Relaxed structures: SrCo2Ga2

Superlattices of SrCo2Ga2 and CaCo2Ga2 were built with (010) interfaces. Each has n planes of Sr and then n of Ca, and n was varied. Each stands free: its atoms and lattice relaxed, so the two kinds of layer share one in-plane lattice. The two pure crystals are given unstrained, in the same structure.

SrCo2Ga2 (Fddd), relaxed in r2SCAN+rVV10:
{"group": "Fddd", "origin": 2, "cell": {"a": 5.68, "b": 10.113, "c": 12.476}, "sites": [["Co", "16g", 0.125, 0.125, 0.0112], ["Ga", "16f", 0.125, 0.3087, 0.125], ["Sr", "8b", 0.125, 0.125, 0.625]]}

SrCo2Ga2 (Fddd), relaxed in HSE06:
{"group": "Fddd", "origin": 2, "cell": {"a": 5.61, "b": 10.234, "c": 12.601}, "sites": [["Co", "16g", 0.125, 0.125, 0.0093], ["Ga", "16f", 0.125, 0.3042, 0.125], ["Sr", "8b", 0.125, 0.125, 0.625]]}

SrCaCo4Ga4 (F222), 1 + 1 superlattice, relaxed in PBEsol:
{"group": "F222", "cell": {"a": 5.461, "b": 9.99, "c": 12.594}, "sites": [["Ca", "4d", 0.25, 0.25, 0.75], ["Co", "8g", 0, 0, 0.1116], ["Co", "8h", 0.25, 0.25, 0.14], ["Ga", "8f", 0, 0.1873, 0], ["Ga", "8i", 0.25, 0.0623, 0.25], ["Sr", "4b", 0, 0, 0.5]]}

SrCaCo4Ga4 (F222), 1 + 1 superlattice, relaxed in r2SCAN+rVV10:
{"group": "F222", "cell": {"a": 5.534, "b": 10.014, "c": 12.517}, "sites": [["Ca", "4d", 0.25, 0.25, 0.75], ["Co", "8g", 0, 0, 0.1127], ["Co", "8h", 0.25, 0.25, 0.1389], ["Ga", "8f", 0, 0.1862, 0], ["Ga", "8i", 0.25, 0.0633, 0.25], ["Sr", "4b", 0, 0, 0.5]]}

SrCaCo4Ga4 (F222), 1 + 1 superlattice, relaxed in HSE06:
{"group": "F222", "cell": {"a": 5.477, "b": 10.14, "c": 12.639}, "sites": [["Ca", "4d", 0.25, 0.25, 0.75], ["Co", "8g", 0, 0, 0.1148], ["Co", "8h", 0.25, 0.25, 0.1365], ["Ga", "8f", 0, 0.1815, 0], ["Ga", "8i", 0.25, 0.0691, 0.25], ["Sr", "4b", 0, 0, 0.5]]}

SrCaCo4Ga4 (P2/c), 2 + 2 superlattice, relaxed in PBEsol:
{"group": "P2/c", "cell": {"a": 5.453, "b": 9.991, "c": 6.862, "beta": 113.37}, "sites": [["Ca", "2e", 0, 0.125, 0.75], ["Co", "4g", 0.1096, 0.3725, 0.4713], ["Co", "4g", 0.3885, 0.1227, 0.5293], ["Ga", "2e", 0, 0.1836, 0.25], ["Ga", "2e", 0, 0.4376, 0.75], ["Ga", "2f", 0.5, 0.0631, 0.25], ["Ga", "2f", 0.5, 0.3094, 0.75], ["Sr", "2f", 0.5, 0.375, 0.25]]}

SrCaCo4Ga4 (P2/c), 2 + 2 superlattice, relaxed in r2SCAN+rVV10:
{"group": "P2/c", "cell": {"a": 5.52, "b": 10.015, "c": 6.844, "beta": 113.74}, "sites": [["Ca", "2e", 0, 0.125, 0.75], ["Co", "4g", 0.1107, 0.3724, 0.4736], ["Co", "4g", 0.3873, 0.1226, 0.5271], ["Ga", "2e", 0, 0.1845, 0.25], ["Ga", "2e", 0, 0.4387, 0.75], ["Ga", "2f", 0.5, 0.062, 0.25], ["Ga", "2f", 0.5, 0.308, 0.75], ["Sr", "2f", 0.5, 0.375, 0.25]]}

SrCaCo4Ga4 (P2/c), 2 + 2 superlattice, relaxed in HSE06:
{"group": "P2/c", "cell": {"a": 5.475, "b": 10.137, "c": 6.887, "beta": 113.37}, "sites": [["Ca", "2e", 0, 0.1245, 0.75], ["Co", "4g", 0.1131, 0.3726, 0.4786], ["Co", "4g", 0.3847, 0.1227, 0.5221], ["Ga", "2e", 0, 0.1902, 0.25], ["Ga", "2e", 0, 0.4442, 0.75], ["Ga", "2f", 0.5, 0.0567, 0.25], ["Ga", "2f", 0.5, 0.3029, 0.75], ["Sr", "2f", 0.5, 0.3745, 0.25]]}

CaCo2Ga2 (Fddd), relaxed in PBEsol:
{"group": "Fddd", "origin": 2, "cell": {"a": 5.34, "b": 9.884, "c": 12.61}, "sites": [["Ca", "8b", 0.125, 0.125, 0.625], ["Co", "16g", 0.125, 0.125, 0.0158], ["Ga", "16f", 0.125, 0.315, 0.125]]}

CaCo2Ga2 (Fddd), relaxed in r2SCAN+rVV10:
{"group": "Fddd", "origin": 2, "cell": {"a": 5.395, "b": 9.901, "c": 12.551}, "sites": [["Ca", "8b", 0.125, 0.125, 0.625], ["Co", "16g", 0.125, 0.125, 0.0148], ["Ga", "16f", 0.125, 0.3139, 0.125]]}

CaCo2Ga2 (Fddd), relaxed in HSE06:
{"group": "Fddd", "origin": 2, "cell": {"a": 5.349, "b": 10.036, "c": 12.676}, "sites": [["Ca", "8b", 0.125, 0.125, 0.625], ["Co", "16g", 0.125, 0.125, 0.0122], ["Ga", "16f", 0.125, 0.308, 0.125]]}
